Computed properties of TiTaNbC3 (P2/m)

The starting structure is that of TaC (Fm-3m), with 1/3 of the Ta replaced by Ti and 1/3 of the Ta replaced by Nb in one ordered arrangement.

Method
We optimised the atoms and lattice with plane-wave PBE in GPAW, keeping the symmetry. For comparison we relaxed it with the machine-learned potential PET-OMat-S.

Computing times, on virtual CPUs of a shared server
Method | k-points | One run
PBE (GPAW) | 6×10×4 | 2.7 min on 8 CPUs
SCAN (VASP) | 6×10×4 | not given
PET-OMat-S | n/a | under 1 s on 1 CPU
One run is the wall time to compute the 12-atom cell from scratch, at fixed geometry with those k-points, plus any analysis of its bands, orbitals and charges, which differs between methods.

The density of states is a broadened average over interpolated bands, and can be 20% or more from the value at the Fermi level itself. The formation energy's elemental references include diamond-cubic C.

Structure
The crystal is monoclinic, P2/m (No. 10), with a = 5.428 Å, b = 3.140 Å, c = 7.680 Å, β = 90.1°. Its sites are C 2m (0.336, 0, 0.170), 2n (0.168, 1/2, 0.830), 1c (0, 0, 1/2), 1h (1/2, 1/2, 1/2); Ti 2m (0.666, 0, 0.332); Nb 1a (0, 0, 0), 1e (1/2, 1/2, 0); Ta 2n (0.169, 1/2, 0.335).

Properties
Method | Formation energy (eV/atom) | Volume per atom (Å³) | Bulk modulus (GPa) | Density of states within 0.4 eV of E_F (states/eV per atom)
PBE | −0.768 | 10.91 | n/a | 0.32
PET-OMat-S | −0.725 | 10.98 | 282 | n/a

It has no band gap in PBE, and the states at the Fermi level are mainly Nb d, Ti d and Ta d.

Stability
At 0 K, PET-OMat-S finds no imaginary vibration in a supercell of 48 atoms.